Relaxed structures: LuNbO4

In LuNbO4, one O atom in 16 (4-fold site) was replaced by As or Br. All runs used one cell of 24 atoms, in which the atoms and the lattice relaxed.

As substituting for O (4-fold site) in LuNbO4 (C2/c), 1 in 16, spin-polarized, relaxed in HSE06:
24
Lattice="-0.4268 -5.7899 3.9065 0.7589 5.6662 3.6957 -7.3681 -0.7635 -0.1108" pbc="T T T"
O -2.911 -0.915 0.683
Nb -4.037 0.855 0.902
O -6.81 -1.241 1.18
O -5.011 -2.887 2.43
O -4.253 0.04 2.59
Lu -6.111 3.349 2.735
Nb -6.666 -2.16 2.801
Lu -3.018 -1.939 2.777
O -0.716 -2.671 3.004
As -1.365 0.407 3.028
O -3.894 2.826 3.008
O -6.103 1.601 4.276
O -3.067 -3.768 4.428
O -6.37 -1.25 4.45
Lu -3.915 1.041 4.61
Lu -0.787 -4.11 4.769
O -3.251 -1.067 4.809
O -6.145 -4 4.96
Nb -0.092 1.247 5.044
O -1.877 1.932 5.122
O -1.213 -2.337 6.214
Nb -2.979 -1.729 6.539
O -0.084 0.325 6.67
O -4.183 0.014 6.776

As substituting for O (4-fold site) in LuNbO4 (C2/c), 1 in 16, spin-polarized, relaxed in PBEsol:
24
Lattice="-0.4683 -5.7362 3.8667 0.7497 5.6083 3.6418 -7.3507 -0.7783 -0.061" pbc="T T T"
O -2.889 -0.906 0.712
Nb -4.023 0.865 0.926
O -6.804 -1.241 1.214
O -0.752 3.385 2.304
O -5.006 -2.87 2.433
O -4.303 0.007 2.589
Lu -6.09 3.316 2.748
Lu -3.035 -1.942 2.757
O -0.777 -2.683 2.95
Nb -6.681 -2.178 2.857
As -1.393 0.367 3.006
O -3.906 2.738 2.955
O -6.091 1.584 4.254
O -3.068 -3.71 4.387
O -6.34 -1.241 4.498
Lu -3.94 1.014 4.577
Lu -0.822 -4.091 4.744
O -3.236 -1.055 4.762
O -6.191 -3.933 4.878
Nb -0.112 1.252 4.998
O -1.927 1.92 5.011
Nb -3.001 -1.758 6.484
O -0.204 0.297 6.612
O -4.239 -0.013 6.714

As substituting for O (4-fold site) in LuNbO4 (C2/c), 1 in 16, spin-polarized, relaxed in r2SCAN:
24
Lattice="-0.395 -5.7452 3.8776 0.6934 5.6322 3.6817 -7.3559 -0.6965 -0.078" pbc="T T T"
O -2.883 -0.877 0.7
Nb -4.078 0.888 0.913
O -6.747 -1.138 1.187
O -0.786 3.43 2.307
O -4.987 -2.85 2.447
O -4.309 0.033 2.595
Lu -6.107 3.429 2.747
Nb -6.622 -2.06 2.823
Lu -3.003 -1.911 2.778
O -0.714 -2.638 2.974
As -1.386 0.407 3.023
O -3.918 2.791 3.002
O -6.125 1.688 4.269
O -3.043 -3.705 4.396
O -6.33 -1.137 4.482
Lu -3.978 1.049 4.603
Lu -0.778 -4.076 4.746
O -3.246 -1.024 4.802
O -6.139 -3.88 4.937
Nb -0.144 1.28 5.027
O -1.952 1.957 5.084
Nb -2.955 -1.713 6.525
O -0.18 0.324 6.645
O -4.28 0.018 6.765

As substituting for O (4-fold site) in LuNbO4 (C2/c), 1 in 16, spin-polarized, relaxed in r2SCAN+D3(BJ)-ATM:
24
Lattice="-0.1451 -5.6013 3.9312 0.4398 5.4703 3.7221 -7.2025 -0.368 -0.0753" pbc="T T T"
O -2.806 -0.747 0.744
Nb -4.165 0.922 0.931
O -6.526 -0.699 1.13
O -4.853 -2.682 2.496
O -4.434 -0.014 2.646
Lu -5.976 3.753 2.742
Nb -6.236 -1.497 2.796
Lu -2.853 -1.807 2.869
O -0.523 -2.418 3.011
O -3.845 2.718 3.03
As -1.394 0.506 3.063
O -6.111 2.029 4.26
O -2.875 -3.574 4.404
O -6.123 -0.674 4.561
Lu -4.081 1.074 4.642
Lu -0.613 -3.914 4.76
O -3.182 -0.925 4.933
O -5.808 -3.522 5.076
Nb -0.245 1.344 5.112
O -2.064 1.97 5.187
O -0.989 -2.195 6.226
Nb -2.712 -1.58 6.637
O -0.241 0.337 6.702
O -4.383 0.005 6.913

As substituting for O (4-fold site) in LuNbO4 (C2/c), 1 in 16, spin-polarized, relaxed in HISS:
24
Lattice="-0.3993 -5.7434 3.8818 0.713 5.6242 3.6779 -7.3469 -0.7124 -0.0928" pbc="T T T"
O -2.893 -0.881 0.683
Nb -4.06 0.869 0.903
O -6.757 -1.169 1.194
O -4.991 -2.856 2.439
O -4.275 0.043 2.576
Lu -6.099 3.389 2.734
Nb -6.616 -2.089 2.8
Lu -2.999 -1.916 2.771
O -0.696 -2.642 2.974
As -1.373 0.41 3.024
O -3.893 2.806 3
O -6.114 1.652 4.265
O -3.054 -3.725 4.406
O -6.347 -1.164 4.438
Lu -3.949 1.047 4.593
Lu -0.78 -4.072 4.745
O -3.24 -1.039 4.8
O -6.117 -3.909 4.934
Nb -0.125 1.263 5.025
O -1.91 1.938 5.094
O -1.199 -2.309 6.181
Nb -2.957 -1.706 6.514
O -0.126 0.327 6.631
O -4.228 0.011 6.759

Br substituting for O (4-fold site) in LuNbO4 (C2/c), 1 in 16, spin-polarized, relaxed in HSE06:
24
Lattice="-0.0927 -5.529 3.9442 0.3888 5.4517 3.8194 -7.17 -0.3118 -0.0829" pbc="T T T"
O -2.839 -0.74 0.752
Nb -4.275 0.858 0.897
O -6.238 -0.486 1.071
O -4.823 -2.633 2.419
O -0.909 3.315 2.378
O -4.353 0.043 2.711
Lu -5.978 3.824 2.825
Lu -2.891 -1.825 2.917
Nb -6.064 -1.305 2.876
O -0.507 -2.496 2.968
Br -1.289 0.45 3.081
O -3.838 2.786 3.116
O -6.208 2.102 4.276
O -2.904 -3.577 4.469
O -6.16 -0.465 4.698
Lu -4.152 1.118 4.735
Lu -0.55 -3.845 4.779
O -3.049 -0.843 4.966
O -5.724 -3.357 5.087
O -2.096 1.963 5.301
Nb -0.304 1.496 5.37
Nb -2.671 -1.47 6.721
O -4.322 0.078 6.906
O -0.346 0.338 6.85

Br substituting for O (4-fold site) in LuNbO4 (C2/c), 1 in 16, spin-polarized, relaxed in PBEsol:
24
Lattice="-0.0685 -5.498 3.9285 0.3427 5.417 3.7997 -7.1011 -0.2667 -0.0643" pbc="T T T"
O -2.786 -0.696 0.795
Nb -4.211 0.894 0.906
O -6.255 -0.493 1.092
O -0.895 3.264 2.342
O -4.8 -2.598 2.474
O -4.334 0.069 2.723
Lu -5.933 3.817 2.796
Lu -2.864 -1.774 2.908
Nb -6.047 -1.246 2.874
O -0.452 -2.447 2.966
Br -1.306 0.488 3.083
O -3.799 2.786 3.1
O -6.145 2.115 4.228
O -2.821 -3.503 4.434
Lu -0.541 -3.854 4.736
O -6.08 -0.468 4.688
Lu -4.133 1.153 4.733
O -3.025 -0.799 4.951
O -5.67 -3.32 5.099
Nb -0.326 1.499 5.341
O -2.137 2.004 5.297
Nb -2.597 -1.423 6.699
O -0.44 0.272 6.806
O -4.326 0.09 6.897

Br substituting for O (4-fold site) in LuNbO4 (C2/c), 1 in 16, spin-polarized, relaxed in r2SCAN:
24
Lattice="-0.0913 -5.5149 3.9261 0.3704 5.4522 3.8217 -7.1626 -0.2987 -0.0677" pbc="T T T"
O -2.829 -0.73 0.773
Nb -4.268 0.883 0.905
O -6.254 -0.482 1.09
O -4.819 -2.627 2.423
O -0.897 3.303 2.37
O -4.358 0.061 2.721
Lu -5.975 3.837 2.837
Lu -2.89 -1.805 2.909
Nb -6.064 -1.3 2.899
O -0.504 -2.481 2.963
Br -1.304 0.46 3.081
O -3.844 2.789 3.116
O -6.203 2.118 4.27
O -2.878 -3.54 4.451
O -6.146 -0.451 4.716
Lu -4.166 1.135 4.735
Lu -0.554 -3.845 4.761
O -3.06 -0.821 4.958
O -5.731 -3.314 5.069
O -2.129 1.987 5.297
Nb -0.325 1.51 5.363
Nb -2.655 -1.45 6.712
O -0.398 0.323 6.844
O -4.351 0.103 6.9

Br substituting for O (4-fold site) in LuNbO4 (C2/c), 1 in 16, spin-polarized, relaxed in r2SCAN+D3(BJ)-ATM:
24
Lattice="-0.0879 -5.4982 3.9168 0.3634 5.4399 3.8188 -7.1403 -0.2921 -0.0653" pbc="T T T"
O -2.818 -0.724 0.779
Nb -4.26 0.884 0.906
O -6.229 -0.469 1.089
O -4.806 -2.619 2.42
O -0.894 3.289 2.369
O -4.346 0.066 2.723
Lu -5.956 3.835 2.835
Lu -2.878 -1.797 2.905
Nb -6.045 -1.291 2.899
O -0.503 -2.473 2.957
Br -1.299 0.461 3.078
O -3.833 2.786 3.112
O -6.188 2.123 4.266
O -2.865 -3.525 4.441
Lu -0.555 -3.835 4.75
O -6.128 -0.439 4.716
Lu -4.158 1.137 4.73
O -3.047 -0.813 4.951
O -5.711 -3.288 5.054
O -2.13 1.99 5.285
Nb -0.33 1.506 5.354
Nb -2.639 -1.437 6.704
O -0.417 0.317 6.834
O -4.341 0.11 6.888

Br substituting for O (4-fold site) in LuNbO4 (C2/c), 1 in 16, spin-polarized, relaxed in HISS:
24
Lattice="-0.0846 -5.4985 3.9312 0.377 5.4284 3.8169 -7.1351 -0.2988 -0.0807" pbc="T T T"
O -2.832 -0.732 0.763
Nb -4.267 0.858 0.904
O -6.191 -0.451 1.067
O -4.8 -2.614 2.417
O -0.911 3.295 2.379
O -4.337 0.048 2.715
Lu -5.954 3.823 2.819
Lu -2.86 -1.816 2.912
Nb -6.027 -1.297 2.872
O -0.504 -2.489 2.957
Br -1.278 0.448 3.075
O -3.819 2.784 3.107
O -6.188 2.119 4.279
O -2.887 -3.554 4.455
O -6.136 -0.431 4.7
Lu -4.137 1.122 4.728
Lu -0.556 -3.822 4.763
O -3.023 -0.83 4.958
O -5.691 -3.313 5.063
O -2.089 1.96 5.285
Nb -0.308 1.483 5.352
Nb -2.649 -1.443 6.711
O -0.376 0.336 6.836
O -4.291 0.091 6.893
